NiSn3P4 (I-42m)

NiSn3P4 was modelled from NiSi3P4 (I-42m) by replacing Si by Sn.

We optimised the atoms and lattice with plane-wave PBEsol in VASP, keeping the symmetry. For comparison we relaxed it with the machine-learned potential MACE-MPA-0.

Computing times, on virtual CPUs of a shared server
Method | k-points | One run
PBEsol (VASP) | 10×10×10 | 3.2 min on 4 CPUs
MACE-MPA-0 | n/a | under 1 s on 1 CPU
One run is the wall time to compute the 8-atom cell from scratch, at fixed geometry with those k-points, plus any analysis of its bands, orbitals and charges, which differs between methods.

The density of states is a broadened average over interpolated bands, and can be 20% or more from the value at the Fermi level itself. The orbitals' densities at the program's own Fermi level add up to more than the PBEsol density of states. Two such values in three are over 10% too low, and some by half. The properties listed below are for a state with no moment on Ni. The formation energy's elemental references include orthorhombic P.

The crystal is tetragonal (I-42m). Its primitive cell in POSCAR format:
NiSn3P4
1.0
-2.8251 2.8251 5.6705
2.8251 -2.8251 5.6705
2.8251 2.8251 -5.6705
Sn P Ni
3 4 1
Direct
0.25 0.75 0.5
0.5 0.5 0
0.75 0.25 0.5
0.6693 0.6693 0.5595
0.1098 0.1098 0.4405
0.8902 0.3307 0
0.3307 0.8902 0
0 0 0

At 0 K, MACE-MPA-0 finds no imaginary vibration in a supercell of 64 atoms.

Property | PBEsol | MACE-MPA-0
Formation energy (eV/atom) | −0.113 | −0.120
Volume per atom (Å³) | 22.63 | 22.93
Bulk modulus (GPa) | n/a | 68
Density of states at E_F (states/eV per atom) | 0.09 | n/a

It has no band gap in PBEsol, and the states at the Fermi level are mainly Ni d and P p.